Hexagonal Pd6SnGeSi from first principles

This crystal was derived from Pt6Ge2Si (P-6; itself made from Pt2Ge by substitution) by replacing 50% of the Ge by Sn in an ordered pattern, then replacing Pt by Pd.

VASP relaxed the cell in PBE, with PBE PAW potentials (Si, Ge_d, Pd, Sn_d), a 500 eV cutoff, Gaussian smearing of 0.1 eV. A copy was also relaxed with the machine-learned potential MACE-MPA-0.

Computing times, on virtual CPUs of a shared server
Method | k-points | One run
PBE (VASP) | 6×6×9 | 2.7 min on 1 CPU
r2SCAN (VASP) | 6×6×9 | 3.2 min on 2 CPUs
MACE-MPA-0 | n/a | under 1 s on 1 CPU
One run is the wall time to compute the 9-atom cell from scratch, at fixed geometry with those k-points, plus any analysis of its bands, orbitals and charges, which differs between methods.

The density of states is a broadened average over interpolated bands, and can be 20% or more from the value at the Fermi level itself.

Hexagonal, P-6 (No. 174), with a = 6.826 Å, c = 3.546 Å
Si 1e (2/3, 1/3, 0)
Sn 1c (1/3, 2/3, 0)
Ge 1b (0, 0, 1/2)
Pd 3k (0.6181, 0.0412, 1/2), 3j (0.2653, 0.0104, 0)

Method | Formation energy (eV/atom) | Volume per atom (Å³) | Bulk modulus (GPa) | Density of states at E_F (states/eV per atom)
PBE | −0.580 | 15.90 | n/a | 0.22
MACE-MPA-0 | −0.590 | 15.89 | 137 | n/a

It has no band gap in PBE.

At 0 K, MACE-MPA-0 finds no imaginary vibration in a supercell of 72 atoms.